Relaxed structures: Zn2SSe

The amount of P in Zn2SSe was varied, by putting it in place of one S atom in cells of 32 and 16 atoms. In each cell the atoms and the lattice relaxed.

P substituting for S in Zn2SSe (P63mc), 12.5% P, relaxed in PBEsol (VASP):
{"group": "P3m1", "cell": {"a": 7.751, "c": 12.788}, "sites": [["P", "1a", 0, 0, 0.687], ["S", "1a", 0, 0, 0.1873], ["S", "3d", 0.5001, 0.0003, 0.1878], ["S", "3d", 0.5005, 0.0009, 0.6883], ["Se", "1b", "1/3", "2/3", 0.936], ["Se", "1c", "2/3", "1/3", 0.4369], ["Se", "3d", 0.1667, 0.3335, 0.4349], ["Se", "3d", 0.3351, 0.1675, 0.9363], ["Zn", "1a", 0, 0, 0.0059], ["Zn", "1a", 0, 0, 0.51], ["Zn", "1b", "1/3", "2/3", 0.7431], ["Zn", "1c", "2/3", "1/3", 0.2452], ["Zn", "3d", 0.0002, 0.5001, 0.007], ["Zn", "3d", 0.001, 0.5005, 0.5077], ["Zn", "3d", 0.1669, 0.3338, 0.2442], ["Zn", "3d", 0.3265, 0.1633, 0.7432]]}

P substituting for S in Zn2SSe (P63mc), 25% P, relaxed in PBEsol (VASP):
16
Lattice="3.8669 0 0 -1.9334 3.3488 0 0 0 25.7081" pbc="T T T"
Zn 0 0 0.061
S 0 0 2.368
Zn 0 2.233 3.106
Se 0 2.233 5.537
Zn 0 0 6.513
P 0 0 8.809
Zn 1.933 1.116 9.615
Se 1.933 1.116 12.078
Zn 0 0 12.988
S 0 0 15.307
Zn 0 2.233 16.029
Se 0 2.233 18.479
Zn 0 0 19.375
S 0 0 21.691
Zn 1.933 1.116 22.417
Se 1.933 1.116 24.865
